Relaxed structures from a DFT study of interstitial P in GaSb (F-43m)

They can include metastable forms and reference structures, such as a clean host or a free molecule. Learned potentials proposed many of the starting structures, and made any amorphous part.

A periodic cell (Ga27PSb27, charge -3), relaxed in r2SCAN+rVV10:
55
Lattice="9.157 0 -9.157 0 9.157 -9.157 9.157 9.157 0" pbc="T T T"
Sb 10.71 10.726 -16.767
Sb 13.817 13.734 -16.794
Sb 16.795 16.823 -16.781
Ga 9.146 12.168 -15.236
Ga 12.312 15.2 -15.237
Ga 15.203 18.144 -15.215
Sb 10.678 7.541 -13.787
Sb 7.603 10.609 -13.772
Sb 13.756 10.591 -13.771
Sb 10.7 13.678 -13.762
Sb 16.813 13.724 -13.81
Sb 13.633 16.8 -13.612
Ga 15.254 15.189 -12.311
Ga 9.168 9.096 -12.25
Ga 6.137 12.147 -12.205
Ga 12.24 12.14 -12.246
Ga 9.479 15.426 -12.126
P 11.801 16.415 -11.783
Sb 7.685 13.708 -10.811
Sb 10.716 4.494 -10.703
Sb 13.778 7.545 -10.679
Sb 7.633 7.554 -10.727
Sb 10.7 10.618 -10.71
Sb 4.598 10.67 -10.693
Sb 16.749 10.732 -10.721
Sb 13.768 13.671 -10.711
Sb 9.652 16.423 -9.62
Ga 12.17 15.449 -9.5
Ga 9.199 6.059 -9.188
Ga 6.134 9.13 -9.187
Ga 12.242 9.103 -9.172
Ga 9.191 12.223 -9.197
Ga 3.161 12.211 -9.093
Ga 15.238 12.171 -9.144
Ga 6.225 15.195 -9.145
Sb 4.568 7.586 -7.718
Sb 7.682 10.656 -7.679
Sb 10.817 13.718 -7.718
Sb 7.649 4.541 -7.648
Sb 10.73 7.561 -7.625
Sb 13.769 10.611 -7.609
Ga 3.043 9.088 -6.158
Ga 12.195 12.148 -6.159
Ga 9.155 15.18 -6.231
Ga 6.131 6.082 -6.119
Ga 9.19 9.132 -6.123
Ga 6.134 12.142 -6.127
Sb 4.605 4.509 -4.618
Sb 7.726 7.586 -4.553
Sb 10.695 10.682 -4.599
Ga 3.078 6.044 -3.079
Ga 6.144 9.088 -3.054
Ga 9.112 12.21 -3.139
Ga 2.407 0.386 -2.411
Ga 0.705 0.642 -0.733

A periodic cell (Ga27PSb27, charge -1), relaxed in r2SCAN+rVV10:
55
Lattice="9.157 0 -9.157 0 9.157 -9.157 9.157 9.157 0" pbc="T T T"
Ga 15.234 15.196 -18.235
Sb 16.863 16.795 -16.958
Sb 13.646 13.704 -16.763
Sb 9.964 10.206 -15.988
Ga 9.146 6.163 -15.281
Ga 6.239 9.142 -15.335
Ga 15.234 12.219 -15.259
Ga 12.157 9.129 -15.014
Sb 7.723 10.697 -13.774
Sb 16.766 13.776 -13.771
Sb 13.823 16.832 -13.785
Sb 13.764 10.705 -13.666
Sb 10.744 13.816 -13.659
Sb 10.699 7.486 -13.568
Ga 6.137 12.123 -12.286
Ga 12.236 18.274 -12.253
Ga 6.107 6.12 -12.202
Ga 9.166 9.132 -12.184
Ga 18.272 12.244 -12.232
Ga 15.283 9.133 -12.148
Ga 12.232 12.225 -12.148
Sb 4.559 10.724 -10.772
Sb 10.679 16.666 -10.826
Sb 7.58 7.69 -10.661
Sb 10.683 10.686 -10.664
Sb 16.799 10.726 -10.656
Sb 7.556 13.694 -10.69
Sb 10.581 4.611 -10.644
Sb 13.746 7.608 -10.626
Sb 13.761 13.765 -10.63
Ga 12.139 3.13 -9.211
Ga 6.027 9.228 -9.172
Ga 9.145 12.229 -9.161
Ga 6.124 3.068 -9.101
Ga 3.024 6.117 -9.142
Ga 9.117 6.197 -9.136
Ga 12.234 9.183 -9.131
P 2.466 10.141 -8.862
Sb 7.57 4.704 -7.613
Sb 10.681 7.677 -7.604
Sb 4.435 7.771 -7.622
Sb 7.604 10.703 -7.637
Sb 13.759 10.697 -7.581
Sb 10.671 13.737 -7.614
Ga 3.049 3.074 -6.071
Ga 9.171 3.337 -6.067
Ga 5.969 6.208 -6.144
Ga 12.23 6.165 -6.075
Ga 9.131 9.194 -6.085
Sb 4.596 4.587 -4.551
Sb 7.595 7.633 -4.591
Sb 10.674 10.697 -4.554
Ga 9.058 6.045 -3.07
Ga 3.079 6.012 -2.933
Ga 0.239 0.1 -0.216

A periodic cell (Ga27PSb27, charge +1), relaxed in r2SCAN+rVV10:
55
Lattice="9.157 0 -9.157 0 9.157 -9.157 9.157 9.157 0" pbc="T T T"
Ga 9.236 9.205 -18.239
Sb 13.761 13.735 -16.877
Sb 10.743 10.744 -16.735
Sb 16.857 16.836 -16.727
Ga 6.122 9.187 -15.245
P 12.998 13.01 -14.485
Sb 10.691 7.63 -13.713
Sb 13.737 10.59 -13.735
Sb 7.628 10.701 -13.712
Sb 10.598 13.729 -13.718
Sb 16.833 13.737 -13.724
Sb 13.763 16.841 -13.708
Ga 15.21 15.195 -12.253
Ga 9.187 3.063 -12.187
Ga 9.123 9.129 -12.217
Ga 3.067 9.186 -12.192
Ga 12.188 12.187 -12.09
Sb 10.692 4.614 -10.678
Sb 7.58 7.591 -10.732
Sb 13.742 7.651 -10.673
Sb 4.602 10.702 -10.687
Sb 7.641 13.755 -10.676
Sb 10.617 10.64 -10.65
Sb 16.854 10.714 -10.617
Sb 13.74 13.72 -10.644
Sb 10.743 16.831 -10.616
Ga 9.136 6.125 -9.178
Ga 6.095 9.131 -9.19
Ga 6.126 3.059 -9.127
Ga 3.072 6.09 -9.124
Ga 12.226 9.185 -9.143
Ga 9.166 12.234 -9.139
Sb 10.649 7.671 -7.663
Sb 7.657 10.64 -7.686
Sb 7.638 4.609 -7.624
Sb 4.598 7.626 -7.627
Sb 13.75 10.694 -7.616
Sb 10.703 13.73 -7.61
Ga 9.118 3.045 -6.113
Ga 3.07 3.053 -6.086
Ga 0.038 6.098 -6.084
Ga 6.114 6.112 -6.088
Ga 12.216 6.244 -6.096
Ga 3.037 9.111 -6.123
Ga 9.17 9.186 -6.086
Ga 6.229 12.198 -6.11
Sb 4.586 4.594 -4.573
Sb 7.643 7.645 -4.575
Sb 10.698 10.695 -4.563
Ga 6.109 3.082 -3.049
Ga 3.074 6.115 -3.044
Ga 6.205 9.161 -2.959
Ga 9.145 6.219 -2.943
Ga 3.05 3.054 -0.042
Ga 6.224 6.226 -0.018

A periodic cell (Ga27PSb27, charge -2, atomic moments summing to 0.5 μB), relaxed in r2SCAN+rVV10:
55
Lattice="9.157 0 -9.157 0 9.157 -9.157 9.157 9.157 0" pbc="T T T"
Ga 12.297 12.243 -18.247
Sb 10.717 10.725 -16.758
Sb 13.833 13.747 -16.8
Sb 16.803 16.87 -16.792
Ga 9.11 12.146 -15.251
Ga 12.314 15.202 -15.253
Ga 15.179 18.118 -15.193
Sb 10.687 7.56 -13.775
Sb 7.586 10.603 -13.768
Sb 13.772 10.591 -13.779
Sb 10.726 13.625 -13.809
Sb 16.804 13.751 -13.838
Sb 13.595 16.794 -13.589
Ga 18.256 12.255 -12.301
Ga 15.259 15.204 -12.316
Ga 9.167 9.111 -12.247
Ga 12.245 12.117 -12.247
Ga 6.132 12.157 -12.218
Ga 9.481 15.36 -12.234
P 11.752 16.359 -11.724
Sb 7.699 13.716 -10.792
Sb 10.707 4.519 -10.703
Sb 7.63 7.568 -10.733
Sb 13.779 7.566 -10.684
Sb 10.707 10.617 -10.708
Sb 4.578 10.692 -10.674
Sb 16.745 10.751 -10.734
Sb 13.806 13.63 -10.735
Sb 9.664 16.336 -9.653
Ga 12.238 15.339 -9.462
Ga 9.198 6.082 -9.191
Ga 6.135 9.14 -9.196
Ga 12.248 9.114 -9.166
Ga 9.212 12.215 -9.195
Ga 15.249 12.161 -9.115
Ga 6.228 15.231 -9.148
Sb 7.653 4.555 -7.653
Sb 4.576 7.591 -7.724
Sb 7.68 10.662 -7.683
Sb 10.809 13.717 -7.691
Sb 10.735 7.572 -7.627
Sb 13.768 10.61 -7.593
Ga 3.055 9.086 -6.154
Ga 9.159 15.229 -6.23
Ga 6.131 6.082 -6.124
Ga 9.197 9.146 -6.135
Ga 6.137 12.148 -6.135
Ga 12.217 12.146 -6.13
Sb 4.607 4.53 -4.609
Sb 7.73 7.598 -4.573
Sb 10.672 10.697 -4.579
Ga 3.08 6.058 -3.071
Ga 6.154 9.092 -3.057
Ga 2.386 0.355 -2.395
Ga 0.654 0.61 -0.688

A periodic cell (Ga27PSb27, atomic moments summing to 0.5 μB), relaxed in r2SCAN+rVV10:
55
Lattice="9.157 0 -9.157 0 9.157 -9.157 9.157 9.157 0" pbc="T T T"
Ga 15.266 15.231 -18.277
Sb 16.848 16.798 -16.86
Sb 13.683 13.716 -16.789
Sb 9.983 10.226 -15.949
Ga 9.178 6.138 -15.253
Ga 6.189 9.174 -15.3
Ga 15.239 12.218 -15.269
Ga 12.222 9.05 -15.028
Sb 16.766 13.768 -13.767
Sb 13.789 16.82 -13.787
Sb 7.688 10.703 -13.735
Sb 13.745 10.717 -13.681
Sb 10.735 13.808 -13.689
Sb 10.714 7.489 -13.56
Ga 6.139 12.16 -12.253
Ga 6.102 6.125 -12.216
Ga 9.178 9.147 -12.182
Ga 12.204 12.224 -12.161
Ga 18.282 12.233 -12.243
Sb 4.583 10.717 -10.77
Sb 10.691 16.714 -10.786
Sb 10.578 4.606 -10.657
Sb 7.583 7.688 -10.681
Sb 10.683 10.69 -10.655
Sb 16.788 10.731 -10.671
Sb 7.598 13.716 -10.691
Sb 13.738 13.772 -10.666
Sb 13.746 7.623 -10.638
Ga 12.173 3.136 -9.256
Ga 6.051 9.22 -9.171
Ga 9.15 12.231 -9.152
Ga 6.088 3.071 -9.138
Ga 3.028 6.115 -9.141
Ga 9.116 6.199 -9.149
Ga 12.228 9.177 -9.134
P 2.441 10.138 -8.77
Sb 7.544 4.699 -7.657
Sb 4.498 7.714 -7.631
Sb 10.678 7.668 -7.616
Sb 7.611 10.703 -7.638
Sb 13.748 10.701 -7.6
Sb 10.681 13.738 -7.615
Ga 3.052 3.068 -6.08
Ga 12.227 6.146 -6.11
Ga 6.002 6.174 -6.119
Ga 9.135 9.185 -6.098
Ga 9.067 3.348 -6.043
Sb 4.595 4.573 -4.554
Sb 7.605 7.637 -4.595
Sb 10.675 10.693 -4.571
Ga 9.094 6.082 -3.067
Ga 12.231 9.134 -3.099
Ga 6.118 9.136 -3.017
Ga 3.097 6.001 -2.932
Ga 0.138 0.071 -0.14

A periodic cell (Ga27PSb27, charge +1), relaxed in r2SCAN+rVV10:
55
Lattice="9.157 0 -9.157 0 9.157 -9.157 9.157 9.157 0" pbc="T T T"
Ga 18.297 18.289 -18.298
Sb 10.66 10.659 -16.773
Sb 13.712 13.707 -16.793
Sb 16.742 16.756 -16.818
Ga 15.252 18.256 -15.254
Ga 12.206 9.206 -15.22
Ga 9.176 12.18 -15.214
Sb 10.726 7.367 -13.862
Sb 13.685 16.763 -13.762
Sb 7.628 10.649 -13.729
Sb 13.726 10.703 -13.686
Sb 16.768 13.658 -13.735
Sb 10.671 13.76 -13.734
Ga 15.173 15.159 -12.305
Ga 15.25 9.141 -12.19
Ga 6.148 12.171 -12.175
Ga 12.286 12.351 -12.209
Ga 12.204 18.295 -12.206
Ga 9.33 9.688 -12.03
P 9.834 7.551 -11.517
Sb 10.701 4.494 -10.66
Sb 13.684 7.622 -10.713
Sb 4.592 10.649 -10.691
Sb 16.77 10.664 -10.661
Sb 7.619 13.759 -10.682
Sb 10.676 16.796 -10.676
Sb 7.484 7.35 -10.626
Sb 13.761 13.775 -10.609
Sb 10.857 11.007 -10.492
Ga 15.196 6.085 -9.182
Ga 9.154 5.94 -9.063
Ga 3.055 6.156 -9.129
Ga 12.189 9.145 -9.15
Ga 6.132 9.19 -9.143
Ga 3.069 12.135 -9.14
Ga 15.259 12.177 -9.125
Ga 9.136 12.345 -9.063
Sb 10.631 7.627 -7.655
Sb 4.59 7.668 -7.595
Sb 7.657 10.697 -7.626
Sb 13.731 10.66 -7.609
Sb 10.729 13.776 -7.58
Sb 7.597 4.509 -7.538
Ga 12.17 6.09 -6.154
Ga 9.045 15.171 -6.158
Ga 3.062 3.026 -6.078
Ga 6.111 6.105 -6.081
Ga 9.152 9.149 -6.089
Ga 6.076 12.17 -6.117
Sb 4.665 4.503 -4.592
Sb 7.623 7.642 -4.566
Sb 10.68 10.672 -4.569
Ga 3.135 5.944 -3.055
Ga 9.152 6.118 -3.044
Ga 9.153 12.167 -3.025

A periodic cell (Ga27PSb27, charge +1), relaxed in r2SCAN+rVV10:
55
Lattice="9.157 0 -9.157 0 9.157 -9.157 9.157 9.157 0" pbc="T T T"
Sb 13.746 13.782 -16.862
Sb 10.714 10.696 -16.78
Sb 16.805 16.8 -16.819
Ga 9.227 6.196 -15.273
Ga 9.142 12.178 -15.273
Ga 12.255 9.205 -15.23
Sb 14.127 10.618 -13.909
Sb 7.595 10.686 -13.753
Sb 10.671 13.79 -13.829
Sb 13.761 16.811 -13.775
Sb 10.719 7.701 -13.696
Sb 16.914 13.779 -13.746
Ga 15.282 15.242 -12.316
Ga 9.015 9.078 -12.227
Ga 9.185 15.2 -12.202
Ga 12.227 18.296 -12.228
Ga 11.472 12.164 -12.058
P 13.482 11.273 -11.584
Sb 13.753 7.707 -10.776
Sb 10.716 4.6 -10.692
Sb 7.556 7.548 -10.671
Sb 4.571 10.677 -10.696
Sb 16.88 10.67 -10.691
Sb 13.849 13.692 -10.726
Sb 7.585 13.752 -10.702
Sb 10.7 16.758 -10.719
Sb 10.252 10.589 -10.457
Ga 12.232 9.267 -9.267
Ga 9.204 6.124 -9.163
Ga 15.246 6.183 -9.222
Ga 0.067 9.136 -9.153
Ga 6.042 9.109 -9.172
Ga 12.129 15.164 -9.19
Ga 6.238 3.063 -9.123
Ga 8.913 12.258 -8.999
Sb 4.537 7.562 -7.654
Sb 10.743 7.678 -7.689
Sb 13.754 10.728 -7.683
Sb 7.693 4.61 -7.625
Sb 7.526 10.611 -7.569
Sb 10.637 13.697 -7.616
Ga 12.27 6.15 -6.167
Ga 15.265 9.176 -6.169
Ga 6.22 12.396 -6.188
Ga 6.113 6.088 -6.128
Ga 9.202 9.134 -6.131
Ga 12.222 12.199 -6.119
Sb 4.577 4.583 -4.604
Sb 7.753 7.516 -4.638
Sb 10.71 10.665 -4.602
Ga 0.071 3.038 -3.056
Ga 6.079 3.05 -3.066
Ga 3.078 6.109 -3.069
Ga 6.335 9.049 -3.105
Ga 3.061 3.05 -0.014

A periodic cell (Ga27PSb27, atomic moments summing to 0.5 μB), relaxed in r2SCAN+rVV10:
55
Lattice="9.157 0 -9.157 0 9.157 -9.157 9.157 9.157 0" pbc="T T T"
Ga 9.206 9.221 -18.234
Sb 13.908 13.794 -16.881
Sb 16.819 16.784 -16.806
Sb 10.738 10.755 -16.747
Ga 12.364 15.333 -15.322
Ga 15.22 18.221 -15.285
Ga 12.242 9.184 -15.235
P 11.889 13.182 -14.765
Sb 7.558 10.551 -13.76
Sb 10.726 7.64 -13.73
Sb 13.812 10.71 -13.747
Sb 16.833 13.753 -13.733
Sb 13.747 16.781 -13.671
Sb 10.013 13.314 -13.056
Ga 9.195 3.078 -12.19
Ga 6.164 6.111 -12.187
Ga 3.111 9.223 -12.178
Ga 9.203 9.167 -12.204
Ga 15.271 9.194 -12.185
Ga 6.169 12.204 -12.228
Ga 12.303 12.16 -12.149
Sb 7.763 13.742 -10.769
Sb 10.738 4.596 -10.673
Sb 7.684 7.642 -10.663
Sb 13.805 7.622 -10.664
Sb 4.647 10.732 -10.663
Sb 16.836 10.694 -10.669
Sb 13.766 13.767 -10.667
Sb 10.791 10.585 -10.624
Sb 10.766 16.897 -10.601
Ga 6.258 15.224 -9.261
Ga 6.128 3.033 -9.154
Ga 9.258 12.207 -9.205
Ga 3.093 6.125 -9.127
Ga 9.201 6.098 -9.143
Ga 12.258 9.061 -9.09
Ga 6.16 9.178 -9.149
Ga 3.129 12.261 -9.137
Sb 7.71 10.723 -7.667
Sb 7.64 4.601 -7.624
Sb 10.693 7.602 -7.572
Sb 4.616 7.674 -7.617
Sb 13.752 10.671 -7.622
Sb 10.718 13.751 -7.629
Ga 9.039 2.966 -6.112
Ga 3.095 3.072 -6.101
Ga 0.038 6.128 -6.103
Ga 6.124 6.122 -6.092
Ga 9.203 9.215 -6.108
Ga 6.181 12.235 -6.14
Sb 4.62 4.59 -4.565
Sb 7.608 7.739 -4.622
Sb 10.727 10.717 -4.563
Ga 3.103 6.128 -3.042
Ga 9.172 6.42 -3.022

A periodic cell (Ga27PSb27, atomic moments summing to 0.5 μB), relaxed in r2SCAN+rVV10:
55
Lattice="9.157 0 -9.157 0 9.157 -9.157 9.157 9.157 0" pbc="T T T"
Ga 9.174 9.168 -18.268
Sb 10.704 10.706 -16.759
Sb 13.759 13.766 -16.768
Sb 16.811 16.794 -16.766
Ga 12.246 9.241 -15.168
Ga 15.294 12.283 -15.205
Ga 12.239 15.27 -15.227
Ga 15.249 18.267 -15.231
Sb 10.684 7.644 -13.759
Sb 16.944 13.805 -13.816
Sb 7.601 10.682 -13.737
Sb 13.751 10.774 -13.655
Sb 10.649 13.77 -13.732
Sb 13.75 16.77 -13.662
Ga 12.204 6.132 -12.211
Ga 6.326 6.243 -12.242
Ga 9.092 9.097 -12.246
Ga 15.263 9.189 -12.166
Ga 11.973 12.082 -12.215
P 15.061 13.285 -11.561
Sb 10.693 4.611 -10.674
Sb 13.736 7.64 -10.677
Sb 10.546 10.556 -10.677
Sb 4.585 10.735 -10.659
Sb 16.874 10.669 -10.676
Sb 7.631 13.756 -10.673
Sb 10.664 16.88 -10.708
Sb 7.654 7.696 -10.592
Sb 13.033 13.338 -10.115
Ga 6.208 3.062 -9.175
Ga 12.22 9.172 -9.151
Ga 9.158 12.214 -9.159
Ga 12.211 3.095 -9.127
Ga 9.191 6.128 -9.122
Ga 15.278 6.133 -9.144
Ga 3.037 6.375 -9.087
Ga 6.127 9.252 -9.107
Sb 10.754 13.756 -7.704
Sb 7.629 4.632 -7.609
Sb 10.714 7.653 -7.593
Sb 7.65 10.749 -7.572
Sb 13.803 10.657 -7.63
Sb 4.627 7.748 -7.544
Ga 3.114 3.068 -6.155
Ga 9.268 15.249 -6.207
Ga 9.138 3.048 -6.1
Ga 6.117 6.141 -6.063
Ga 9.189 9.189 -6.084
Sb 4.575 4.607 -4.577
Sb 7.641 7.689 -4.557
Sb 10.742 10.733 -4.604
Ga 3.081 0.057 -3.051
Ga 0.047 3.07 -3.071
Ga 6.106 3.078 -3.051
Ga 9.146 6.135 -3.029

A periodic cell (Ga27PSb27, charge -1), relaxed in r2SCAN+rVV10:
55
Lattice="9.157 0 -9.157 0 9.157 -9.157 9.157 9.157 0" pbc="T T T"
Ga 15.209 15.208 -18.289
Ga 18.085 18.228 -18.098
Sb 13.702 13.538 -16.921
Sb 10.611 10.648 -16.775
Sb 16.595 16.719 -16.598
Ga 12.19 9.166 -15.253
Ga 9.236 12.278 -15.199
Ga 18.289 15.213 -15.208
Sb 14.254 16.353 -14.251
Sb 10.668 7.624 -13.725
Sb 13.722 10.687 -13.723
Sb 7.678 10.764 -13.688
Sb 16.923 13.539 -13.702
Sb 10.734 13.868 -13.713
P 12.472 16.188 -12.466
Ga 6.303 5.98 -12.237
Ga 12.197 6.091 -12.195
Ga 9.171 9.169 -12.19
Ga 15.253 9.166 -12.191
Ga 6.099 12.237 -12.174
Ga 12.225 12.263 -12.219
Ga 9.162 15.309 -12.145
Sb 10.684 4.531 -10.681
Sb 7.658 7.617 -10.685
Sb 13.726 7.624 -10.669
Sb 4.597 10.618 -10.733
Sb 10.694 10.732 -10.691
Sb 7.617 13.751 -10.652
Sb 13.71 13.876 -10.735
Sb 16.766 10.656 -10.613
Sb 10.486 16.867 -10.484
Ga 6.096 9.116 -9.161
Ga 12.197 9.17 -9.167
Ga 3.007 12.044 -9.232
Ga 15.196 12.282 -9.232
Ga 12.149 15.315 -9.156
Ga 9.152 6.056 -9.142
Ga 9.137 12.204 -9.135
Sb 10.693 7.62 -7.653
Sb 13.686 10.769 -7.672
Sb 7.621 4.541 -7.62
Sb 4.561 7.628 -7.613
Sb 7.635 10.633 -7.635
Sb 10.654 13.756 -7.618
Ga 12.238 5.979 -6.296
Ga 3.015 3.086 -6.094
Ga 6.113 6.1 -6.11
Ga 9.159 9.111 -6.093
Ga 6.114 12.175 -6.114
Ga 6.052 0.24 -6.049
Sb 4.575 4.583 -4.573
Sb 7.614 7.625 -4.556
Sb 10.723 10.624 -4.598
Ga 9.233 12.048 -3.002
Ga 2.917 0.013 -2.925

A periodic cell (Ga27PSb27, charge -1), relaxed in r2SCAN+rVV10:
55
Lattice="9.157 0 -9.157 0 9.157 -9.157 9.157 9.157 0" pbc="T T T"
Ga 15.293 15.323 -18.253
Sb 10.728 10.717 -16.859
Sb 13.811 13.687 -16.8
Sb 16.791 16.854 -16.709
Ga 9.119 12.103 -15.289
Ga 9.166 6.112 -15.234
Ga 6.059 9.161 -15.166
Ga 12.15 9.194 -15.23
Sb 13.67 16.571 -13.891
Sb 10.645 13.671 -13.78
Sb 10.601 7.72 -13.697
Sb 13.732 10.688 -13.72
Sb 16.842 13.716 -13.689
Sb 7.487 10.822 -13.646
Ga 12.151 17.95 -12.258
Ga 12.158 6.157 -12.239
Ga 15.251 9.142 -12.194
Ga 9.011 9.204 -12.182
Ga 12.183 12.203 -12.196
Ga 15.256 15.243 -12.223
Sb 5.164 9.834 -11.333
Sb 13.726 7.615 -10.673
Sb 10.653 10.665 -10.678
Sb 16.785 10.685 -10.684
Sb 13.722 13.727 -10.678
Sb 10.657 4.672 -10.648
Sb 7.574 7.616 -10.63
Sb 7.681 13.798 -10.594
Sb 10.585 16.685 -10.632
Ga 12.267 3.128 -9.169
Ga 9.11 6.127 -9.177
Ga 9.143 0.007 -9.141
Ga 6.099 3.053 -9.146
Ga 12.192 9.139 -9.147
Ga 9.167 12.183 -9.112
Ga 12.189 15.219 -9.127
Ga 6.066 9.152 -9.036
Sb 7.649 4.578 -7.643
Sb 10.663 7.612 -7.627
Sb 4.487 7.666 -7.606
Sb 7.664 10.653 -7.573
Sb 13.735 10.664 -7.629
Sb 10.688 13.701 -7.57
Ga 12.161 5.945 -6.227
Ga 6.134 6.186 -6.217
Ga 3.092 3.019 -6.06
Ga 6.154 12.2 -6.057
Ga 9.248 9.171 -6.013
Sb 4.553 4.764 -4.72
Sb 7.63 7.639 -4.583
Sb 10.804 10.646 -4.452
Ga 9.138 6.059 -3.096
Ga 0.066 3.047 -2.995
Ga 5.981 3.441 -2.973
P 3.874 2.819 -2.138

A periodic cell (Ga27PSb27, charge -1), relaxed in r2SCAN+rVV10:
55
Lattice="9.157 0 -9.157 0 9.157 -9.157 9.157 9.157 0" pbc="T T T"
Ga 12.227 12.23 -18.283
Ga 15.253 15.27 -18.29
Sb 10.76 10.651 -16.757
Sb 16.804 16.81 -16.797
Sb 13.789 13.715 -16.733
Ga 9.245 6.2 -15.265
Ga 12.201 15.225 -15.263
Ga 15.247 18.292 -15.262
Ga 9.19 12.055 -15.164
Ga 15.418 12.376 -15.072
Sb 10.914 7.723 -13.906
Sb 13.786 10.707 -13.778
Sb 7.591 10.622 -13.68
Sb 10.671 13.701 -13.721
Sb 13.683 16.804 -13.73
Sb 16.902 14.007 -13.557
Ga 9.275 9.161 -12.352
Ga 12.193 6.145 -12.223
Ga 15.264 9.174 -12.21
Ga 12.129 12.065 -12.24
Ga 9.173 15.272 -12.2
Ga 9.176 3.12 -12.148
Ga 15.02 15.184 -12.146
P 9.048 7.034 -11.769
Sb 13.743 7.636 -10.683
Sb 10.621 10.627 -10.674
Sb 16.799 10.7 -10.684
Sb 4.574 10.753 -10.703
Sb 13.581 13.563 -10.691
Sb 7.645 13.758 -10.665
Sb 10.698 16.805 -10.672
Sb 10.726 4.627 -10.622
Sb 7.119 7.198 -10.143
Ga 12.185 9.128 -9.164
Ga 6.205 9.405 -9.167
Ga 12.233 15.244 -9.176
Ga 9.181 0.036 -9.147
Ga 9.2 12.243 -9.147
Ga 15.246 12.19 -9.142
Ga 9.168 5.962 -8.978
Sb 4.778 7.586 -7.79
Sb 10.666 7.624 -7.605
Sb 13.708 10.656 -7.627
Sb 10.714 13.77 -7.629
Sb 7.67 4.396 -7.5
Sb 7.69 10.808 -7.534
Ga 3.309 9.106 -6.279
Ga 3.076 3.074 -6.098
Ga 6.169 6.064 -6.115
Ga 9.18 9.18 -6.077
Sb 4.602 4.613 -4.582
Sb 7.642 7.64 -4.575
Sb 10.673 10.75 -4.552
Ga 6.123 3.099 -3.062
Ga 3.038 0.04 -3.045

A periodic cell (Ga27PSb27, atomic moments summing to 0.5 μB), relaxed in r2SCAN+rVV10:
55
Lattice="9.157 0 -9.157 0 9.157 -9.157 9.157 9.157 0" pbc="T T T"
Ga 12.22 12.227 -18.281
Ga 15.289 15.277 -18.292
Sb 10.735 10.664 -16.768
Sb 13.771 13.74 -16.769
Sb 16.828 16.795 -16.771
Ga 12.216 15.237 -15.259
Ga 9.218 6.143 -15.232
Ga 6.133 9.146 -15.247
Ga 9.185 12.116 -15.208
Ga 15.294 12.265 -15.177
Sb 10.834 7.667 -13.803
Sb 13.747 10.671 -13.752
Sb 7.633 10.647 -13.678
Sb 10.684 13.716 -13.731
Sb 16.829 13.794 -13.686
Sb 13.733 16.8 -13.729
Ga 9.29 9.212 -12.253
Ga 9.182 3.067 -12.18
Ga 3.056 9.161 -12.199
Ga 12.142 12.103 -12.232
Ga 15.127 15.162 -12.214
Ga 9.181 15.272 -12.212
P 8.802 7.065 -11.679
Sb 10.767 4.576 -10.694
Sb 13.771 7.639 -10.676
Sb 16.814 10.683 -10.678
Sb 4.544 10.777 -10.73
Sb 13.637 13.592 -10.71
Sb 7.66 13.76 -10.669
Sb 10.704 16.789 -10.672
Sb 10.676 10.666 -10.61
Sb 6.91 7.194 -9.981
Ga 6.132 3.056 -9.154
Ga 12.245 15.242 -9.175
Ga 9.252 6.063 -9.14
Ga 0.032 9.17 -9.146
Ga 12.259 9.156 -9.132
Ga 6.093 9.466 -9.114
Ga 9.195 12.267 -9.122
Sb 4.67 7.631 -7.706
Sb 7.73 4.488 -7.597
Sb 10.698 7.654 -7.622
Sb 13.774 10.691 -7.609
Sb 10.733 13.77 -7.604
Sb 7.696 10.784 -7.544
Ga 6.186 6.092 -6.165
Ga 3.17 9.108 -6.191
Ga 3.091 3.063 -6.09
Ga 9.18 9.165 -6.078
Sb 4.65 4.606 -4.619
Sb 7.643 7.634 -4.581
Sb 10.703 10.711 -4.567
Ga 6.14 3.099 -3.058
Ga 3.127 6.111 -3.081
Ga 6.125 9.17 -3.053
